Magnetic moments of V4Mn3AgO12 (C2/m)

The starting structure is that of NaV4Mn3O12 (R-3), with Na replaced by Ag.

VASP relaxed the atoms and the lattice in PBE+U, with PBE PAW potentials (O, V_pv, Mn_pv, Ag), a 520 eV cutoff, Gaussian smearing of 0.05 eV, U = 3.25 eV on V d, U = 3.9 eV on Mn d and 4×4×4 k-points along the computed cell's own vectors. r2SCAN was run once at that geometry, with no U, from the same starting spins. The spins are collinear and spin–orbit coupling is left out, so no moment has an orbital part. An atom's moment is the part within a sphere round it, so the atoms' moments needn't add up to the cell's. In a test, such moments on V to Ni lay typically 0.2 to 0.4 μB from measured ordered moments. In a test, a search of spin orders like the one below ended with antiparallel spins for three in four known antiferromagnets, and with parallel ones for seven in eight ferromagnets.

Computing times, on virtual CPUs of a shared Intel Xeon server
Method | k-points | Work | Runs | Total CPU time
PBE+U (VASP) | 4×4×4 | 1 cell of 20 atoms, relaxed | 32 | 24 h
r2SCAN (VASP) | 4×4×4 | 1 cell of 20 atoms, fixed geometry | 1 | 79 min
A total includes any relaxation, mostly from another method's geometry, and further runs for band edges, spin states, other properties or references, whose cells and meshes can differ.

The PBE+U formation energy is against the pure elements, each relaxed by the same method but with no U on V or Mn. It includes the fitted corrections of Wang et al. (2021) that the Materials Project uses: −0.687 eV for each O, −1.700 eV for each V and −1.668 eV for each Mn. In a test on known compounds, such values lay typically 0.05 eV per atom from measured enthalpies, and over 0.18 in one case of ten. It doesn't show whether the crystal is stable against other compounds.

Property | Method and value
Net spin moment of the 20-atom cell | PBE+U gives 18.00 μB, r2SCAN gives 18.00 μB
Formation energy | PBE+U gives −2.147 eV/atom
Volume | PBE+U gives 10.57 Å³ per atom

In PBE+U the state given has parallel spins, and a gap at the computed k-points. Its spins started with sizes of 3 μB on V and 5 μB on Mn. The crystal was first relaxed from a start with parallel spins, and two other patterns of signs were then tried at that geometry. The first state was taken further. The nearest other had antiparallel spins that don't cancel, with a net moment of 4.00 μB for this cell, and lay 14 meV per atom of Mn or V above it. An order that wasn't tried may lie lower. While the symmetry was kept, the lowest of these states had partly filled d levels and no gap. So it was relaxed again with no symmetry, which lets the d orbitals fill otherwise. That lowered it by 17 meV per atom, and gave the structure and values here. The orders weren't compared again. Any distortions of under 0.02 Å were then averaged out. The crystal started in the space group R-3 and ended in C2/m. That change may belong to this one state at 0 K, and need not be seen in a sample.

The crystal is monoclinic, C2/m (No. 12), with a = 10.533 Å, b = 7.518 Å, c = 7.472 Å, β = 134.4°. These and the sites are of the conventional cell, and the computed one has 20 atoms.

Element | Site | Position | Spin moment in PBE+U (μB) | Spin moment in r2SCAN (μB)
O | 8j | 0.4943, 0.1841, 0.3101 | −0.06 | −0.04
O | 4i | 0.8191, 0, 0.0097 | −0.03 | −0.05
O | 4i | 0.1854, 0, 0.3679 | −0.06 | −0.05
O | 8j | 0.1874, 0.3182, 0.1807 | −0.06 | −0.05
V | 4e | 1/4, 1/4, 0 | 1.17 | 1.29
V | 4f | 1/4, 1/4, 1/2 | 1.77 | 1.63
Mn | 2d | 0, 1/2, 1/2 | 4.01 | 3.94
Mn | 2a | 0, 0, 0 | 4.05 | 3.96
Mn | 2b | 0, 1/2, 0 | 4.06 | 3.98
Ag | 2c | 0, 0, 1/2 | 0.00 | 0.00